Tetragonal LaCoPdSb2 from first principles

The starting structure is a calculated one from the Open Quantum Materials Database.

Method
We optimised the atoms and lattice with plane-wave r2SCAN in our DFT code, keeping the symmetry. We then ran the hybrid HSE06 (our DFT code) on the result. For comparison we relaxed it with PBEsol (our DFT code) and the machine-learned potential MACE-MPA-0.

Computing times, on virtual CPUs of a shared AMD EPYC server
Method | k-points | One run
r2SCAN (our DFT code) | 8×8×4 | 92 s on 1 CPU
r2SCAN (VASP) | 8×8×4 | not given
PBEsol (our DFT code) | 8×8×4 | 64 s on 1 CPU
SCAN+rVV10 (VASP) | 8×8×4 | not given
r2SCAN+rVV10 (our DFT code) | 8×8×4 | 66 s on 1 CPU
HSE06 (our DFT code) | 8×8×4 | 2.9 min on 12 CPUs
HSE12s (our DFT code) | 8×8×4 | 1.9 min on 12 CPUs
MACE-MPA-0 | n/a | under 1 s on 1 CPU
PBEsol+DMFT (w2dynamics) | 8×8×4 | not given
One run is the wall time to compute the 10-atom cell from scratch, at fixed geometry with those k-points, plus any analysis of its bands, orbitals and charges, which differs between methods. DMFT's k-points and times are for primitive cells, which can have fewer atoms, and one run covers its bands and all the iterations of its loop.

The properties listed below are for a state with no moment on Co. HSE06 tends to make a metal's bands too wide and its moments too large, so a GGA is often nearer to measurement. The density of states is a broadened average over interpolated bands, and can be 20% or more from the value at the Fermi level itself.

Structure
The crystal is tetragonal (P4/nmm). Its primitive cell in POSCAR format:
LaCoPdSb2
1.0
4.5582 0 0
0 4.5582 0
0 0 10.1265
Co Pd Sb La
2 2 4 2
Direct
0.5 0 0.6082
0 0.5 0.3918
0 0 0
0.5 0.5 0
0 0 0.5
0.5 0.5 0.5
0.5 0 0.8536
0 0.5 0.1464
0.5 0 0.2509
0 0.5 0.7491

Stability
At 0 K, PBEsol finds no imaginary vibration at the zone centre.

Properties
Property | r2SCAN | HSE06 | PBEsol | MACE-MPA-0
Formation energy (eV/atom) | −0.778 | n/a | −0.793 | −0.748
Volume per atom (Å³) | 21.04 | n/a | 20.40 | 21.42
Bulk modulus (GPa) | n/a | n/a | 116 | 90
Density of states at E_F (states/eV per atom) | 0.43 | 0.31 | 0.49 | n/a
Shear modulus (GPa) | n/a | n/a | 44 | 29
Debye temperature from elasticity (K) | n/a | n/a | 273 | 222
Highest phonon at Γ (cm⁻¹) | n/a | n/a | 265 | 220

It has no band gap in r2SCAN. It has none in HSE06 or HSE12s either. Dynamical mean-field theory (PBEsol+DMFT in w2dynamics; U = 7.3 eV and J = 0.88 eV on Co d; a static U of 2 eV on Sb p; no 4f states) describes the paramagnet at 600 K. Such results depend on U and J, and some true Mott insulators stay metals. The paramagnet is a Fermi liquid. It has a mass enhancement of 1.2 and no large unscreened d moment.